Relaxed structures: Cu3SbS4

In Cu3SbS4, one Cu atom in 12 (site 1 of 2) was replaced by Fe, Te or Pt. All runs used one cell of 32 atoms, in which the atoms and the lattice relaxed.

Cu3SbS4 (Pmn21), relaxed in HSE12s:
{"group": "Pmn2_1", "cell": {"a": 7.626, "b": 6.62, "c": 6.311}, "sites": [["Cu", "2a", 0, 0.1583, 0.0005], ["Cu", "4b", 0.2497, 0.3303, 0.4964], ["S", "2a", 0, 0.1662, 0.6297], ["S", "2a", 0, 0.8261, 0.1267], ["S", "4b", 0.2478, 0.3374, 0.1267], ["Sb", "2a", 0, 0.832, 0.5012]]}

Fe substituting for Cu (site 1 of 2) in Cu3SbS4 (Pmn21), 1 in 12, spin-polarized, relaxed in r2SCAN:
32
Lattice="0 6.5284 6.3296 0 -6.5318 6.3323 7.5548 -0.0017 6.3309" pbc="T T T"
S 0 -1.099 2.158
Sb 0 1.098 3.28
S 0 -5.462 5.373
S 1.768 -2.198 5.446
S 3.744 1.198 5.459
Cu 1.829 -4.394 6.191
Cu 0 5.461 6.188
Sb 3.809 -1.078 6.349
Fe 0 -1.193 6.501
S 0 1.058 6.498
Cu 1.978 2.225 6.484
S 1.925 -4.373 8.481
S 5.63 2.157 8.48
S 5.442 -4.179 8.782
S 0 -1.409 8.774
S 3.759 -1.06 8.816
S 2.113 2.351 8.78
S 3.796 5.47 8.815
Sb 0 1.103 9.161
Cu 3.687 -5.424 9.52
Cu 1.978 -2.314 9.495
Cu 5.715 -2.036 9.481
Cu 3.868 1.106 9.519
Cu 5.577 4.216 9.493
Cu 1.84 4.495 9.48
S 1.809 -2.298 11.769
S 5.787 -2.2 11.777
S 3.811 1.196 11.79
S 5.746 4.233 11.768
Cu 5.726 -4.396 12.522
Sb 3.746 -1.08 12.679
Cu 5.577 2.223 12.815

Fe substituting for Cu (site 1 of 2) in Cu3SbS4 (Pmn21), 1 in 12, spin-polarized, relaxed in PBEsol:
32
Lattice="0 6.5098 6.3069 0 -6.4147 6.2081 7.4755 0.0475 6.2575" pbc="T T T"
S 0 -1.041 2.147
Sb 0 1.152 3.285
S 0 -5.311 5.357
S 1.608 -2.136 5.352
S 3.685 1.246 5.422
Cu 1.86 -4.276 6.101
Cu 0 5.497 6.199
Fe 0 -1.158 6.337
Sb 3.796 -1.092 6.26
Cu 1.899 2.216 6.418
S 0 0.945 6.474
S 1.95 -4.249 8.345
S 0 -1.483 8.394
S 5.525 2.214 8.395
S 5.434 -4.007 8.63
S 2.041 2.455 8.68
S 3.697 -0.933 8.768
S 3.778 5.529 8.817
Sb 0 1.125 9.154
Cu 1.929 -2.212 9.342
Cu 3.703 -5.247 9.38
Cu 5.639 -1.897 9.384
Cu 3.773 1.215 9.429
Cu 5.547 4.251 9.391
Cu 1.836 4.565 9.433
S 1.645 -2.222 11.566
S 5.868 -2.088 11.609
S 5.83 4.24 11.615
S 3.791 1.293 11.68
Cu 5.616 -4.229 12.359
Sb 3.68 -1.045 12.518
Cu 5.576 2.264 12.675

Fe substituting for Cu (site 1 of 2) in Cu3SbS4 (Pmn21), 1 in 12, spin-polarized, relaxed in HSE06:
32
Lattice="0 6.6077 6.3593 0 -6.6044 6.3552 7.5875 0.0016 6.3572" pbc="T T T"
S 0 -1.049 2.174
Sb 0 1.117 3.296
S 0 -5.493 5.312
S 1.862 -2.201 5.498
S 3.75 1.136 5.475
Cu 1.837 -4.479 6.219
Cu 0 5.587 6.211
Sb 3.817 -1.079 6.356
Cu 2.024 2.246 6.543
Fe 0 -1.189 6.562
S 0 1.121 6.576
S 1.894 -4.42 8.531
S 5.693 2.186 8.533
S 3.779 -1.099 8.745
S 3.809 5.507 8.747
S 5.502 -4.253 8.862
S 0 -1.313 8.903
S 2.085 2.353 8.864
Sb 0 1.137 9.175
Cu 3.678 -5.515 9.513
Cu 1.994 -2.346 9.528
Cu 5.767 -2.058 9.491
Cu 3.91 1.091 9.515
Cu 5.594 4.26 9.53
Cu 1.821 4.548 9.493
S 3.837 1.138 11.832
S 1.898 -2.283 11.857
S 5.725 -2.2 11.855
S 5.689 4.323 11.859
Cu 5.75 -4.478 12.577
Sb 3.771 -1.077 12.714
Cu 5.564 2.248 12.9

Te substituting for Cu (site 1 of 2) in Cu3SbS4 (Pmn21), 1 in 12, relaxed in r2SCAN:
32
Lattice="-0.0873 6.6433 6.3611 0.0427 -6.6919 6.4118 7.5592 -0.0987 6.3584" pbc="T T T"
S 0.056 -1.395 2.553
S 2.063 -2.579 5.436
S 3.701 1.063 5.477
Cu 1.852 2.234 6.259
Sb 3.78 -1.206 6.374
Cu 2.014 -4.489 6.596
Cu 0.008 5.408 6.581
S 1.889 2.146 8.555
S 3.829 -1.158 8.839
S 5.417 2.322 8.81
S 2.135 -4.317 8.908
S 3.677 5.483 8.858
S 0.029 -1.128 8.976
Sb 7.531 1.024 9.063
Cu 5.634 -2.498 9.391
Cu 1.903 4.217 9.534
Cu 3.883 -5.652 9.573
Cu 3.658 1.031 9.557
Cu 5.58 4.48 9.609
Cu 1.958 -2.157 9.71
S 5.463 -2.827 11.636
S 7.465 1.394 11.698
S 3.639 1.125 11.839
S 5.738 4.413 11.907
S 1.849 -2.252 12
Cu 5.505 2.245 12.53
Sb 3.933 -1.144 12.797
Te 6.971 -0.899 12.769
S 7.585 -5.729 12.944
Cu 5.558 -4.665 12.917
S 5.562 2.041 14.856
Sb 7.494 1.177 16.144

Te substituting for Cu (site 1 of 2) in Cu3SbS4 (Pmn21), 1 in 12, relaxed in PBEsol:
32
Lattice="-0.1008 6.5543 6.2609 0.0378 -6.689 6.4013 7.4458 -0.1469 6.2924" pbc="T T T"
S 0.053 -1.427 2.478
S 1.912 -2.59 5.416
S 3.62 1.062 5.381
Cu 1.83 2.194 6.197
Sb 3.701 -1.219 6.341
Cu 1.936 -4.493 6.541
Cu 0.001 5.302 6.454
S 1.865 2.067 8.462
S 5.293 2.245 8.67
S 2.112 -4.332 8.819
S 3.779 -1.217 8.836
S 3.582 5.381 8.786
S 0.007 -1.224 8.951
Sb 7.403 0.951 8.975
Cu 5.558 -2.551 9.344
Cu 1.831 4.113 9.442
Cu 3.807 -5.67 9.502
Cu 3.596 0.953 9.466
Cu 5.46 4.363 9.486
Cu 1.929 -2.216 9.643
S 5.545 -2.916 11.565
S 7.344 1.353 11.55
S 3.544 1.082 11.714
S 5.633 4.264 11.745
S 1.835 -2.335 11.9
Cu 5.402 2.134 12.409
Sb 3.92 -1.194 12.706
Te 6.919 -0.962 12.685
S 7.459 -5.825 12.812
Cu 5.46 -4.766 12.803
S 5.442 1.922 14.696
Sb 7.362 1.061 16.03

Te substituting for Cu (site 1 of 2) in Cu3SbS4 (Pmn21), 1 in 12, relaxed in HSE06:
32
Lattice="0.0375 6.6754 6.4173 0.0107 -6.6027 6.342 7.8029 0.0534 6.407" pbc="T T T"
S 0.025 -1.282 2.618
Sb 0.035 1.141 2.604
S 0.093 1.428 5.365
S 2.188 -2.365 5.477
S 3.929 1.114 5.541
Cu 2.005 2.231 6.343
Sb 3.973 -1.119 6.351
S 0.024 -5.444 6.489
Cu 2.12 -4.376 6.535
S 2.013 2.289 8.645
S 3.935 -1.053 8.745
S 0.109 -0.94 8.804
S 3.957 5.558 8.793
S 2.164 -4.275 8.895
S 5.718 2.391 8.972
Cu 5.794 -2.252 9.444
Cu 4.036 -5.522 9.534
Cu 2.03 -2.074 9.605
Cu 3.822 1.139 9.57
Cu 2.11 4.41 9.596
Cu 5.95 4.62 9.612
Sb 0.051 1.396 9.788
S 5.403 -2.503 11.732
S 1.813 -2.117 11.938
S 3.912 1.175 11.907
S 6.009 4.524 11.969
Sb 3.79 -1.059 12.742
Cu 5.892 2.269 12.667
Te 7.268 -0.659 12.795
Cu 5.715 -4.404 12.973
Cu 7.788 5.546 13.032
S 5.898 2.284 15.003

Pt substituting for Cu (site 1 of 2) in Cu3SbS4 (Pmn21), 1 in 12, relaxed in r2SCAN:
32
Lattice="0 6.5027 6.3056 0 -6.5152 6.3184 7.6065 -0.0063 6.312" pbc="T T T"
S 0 -1.072 2.341
Sb 0 1.234 3.173
S 1.838 -2.252 5.395
S 3.775 1.161 5.467
S 0 -5.394 5.642
S 0 0.945 5.661
Cu 1.934 -4.348 6.281
Sb 3.837 -1.135 6.302
Cu 1.828 2.106 6.321
Cu 0 5.44 6.354
Pt 0 -1.271 6.472
S 5.557 2.238 8.55
S 2.049 -4.271 8.556
S 1.967 2.25 8.629
S 0 -1.256 8.734
S 3.784 -1.054 8.759
S 3.822 5.455 8.753
Cu 5.685 -2.107 9.438
Cu 1.922 4.402 9.431
Cu 3.818 -5.386 9.499
Cu 1.947 -2.193 9.514
Sb 0 1.095 9.506
Cu 3.788 1.123 9.492
Cu 5.659 4.316 9.507
S 5.769 -2.259 11.707
S 1.753 -2.279 11.792
S 3.832 1.155 11.779
S 5.854 4.23 11.785
Cu 5.672 -4.354 12.593
Sb 3.77 -1.141 12.614
Cu 5.779 2.1 12.633
S 5.64 2.244 14.941

Pt substituting for Cu (site 1 of 2) in Cu3SbS4 (Pmn21), 1 in 12, relaxed in PBEsol:
32
Lattice="0 6.4547 6.2662 0 -6.4527 6.2641 7.5573 0.001 6.2651" pbc="T T T"
S 0 -1.082 2.317
Sb 0 1.251 3.17
S 1.789 -2.251 5.327
S 3.743 1.193 5.417
S 0 -5.357 5.622
S 0 0.963 5.731
Cu 1.922 -4.316 6.21
Sb 3.822 -1.133 6.257
Cu 1.838 2.099 6.292
Cu 0 5.403 6.322
Pt 0 -1.246 6.393
S 2.065 -4.214 8.456
S 5.492 2.24 8.457
S 0 -1.287 8.646
S 2.002 2.265 8.565
S 3.752 -1.024 8.749
S 3.805 5.43 8.75
Cu 3.783 -5.326 9.424
Cu 1.928 -2.172 9.439
Cu 5.651 -2.066 9.352
Sb 0 1.104 9.419
Cu 3.774 1.128 9.426
Cu 5.629 4.281 9.44
Cu 1.906 4.387 9.354
S 5.768 -2.25 11.592
S 1.689 -2.272 11.682
S 3.815 1.194 11.682
S 5.868 4.181 11.683
Cu 5.635 -4.315 12.475
Sb 3.735 -1.132 12.523
Cu 5.719 2.1 12.557
S 5.556 2.266 14.83

Pt substituting for Cu (site 1 of 2) in Cu3SbS4 (Pmn21), 1 in 12, relaxed in HSE06:
32
Lattice="0 6.5027 6.3126 0 -6.5378 6.3487 7.6879 -0.0176 6.3306" pbc="T T T"
S 0 -1.117 2.343
Sb 0 1.129 3.122
S 1.92 -2.167 5.482
S 0 0.995 5.54
S 3.85 1.122 5.513
S 0 -5.356 5.59
Cu 1.934 -4.322 6.342
Sb 3.902 -1.123 6.331
Cu 1.87 2.094 6.324
Cu 0 5.5 6.332
Pt 0 -1.173 6.396
S 5.703 2.182 8.644
S 1.985 -4.338 8.662
S 3.84 -1.141 8.723
S 1.943 2.168 8.668
S 3.848 5.38 8.705
S 0 -1.214 8.766
Cu 3.857 -5.476 9.534
Cu 1.959 -2.191 9.55
Cu 5.752 -2.169 9.492
Cu 3.831 1.044 9.515
Sb 0 1.054 9.51
Cu 5.729 4.329 9.531
Cu 1.935 4.351 9.474
S 5.768 -2.184 11.813
S 3.837 1.105 11.844
S 5.863 4.259 11.844
S 1.825 -2.261 11.862
Cu 5.754 -4.34 12.673
Sb 3.786 -1.14 12.662
Cu 5.817 2.076 12.655
S 5.745 2.151 14.998
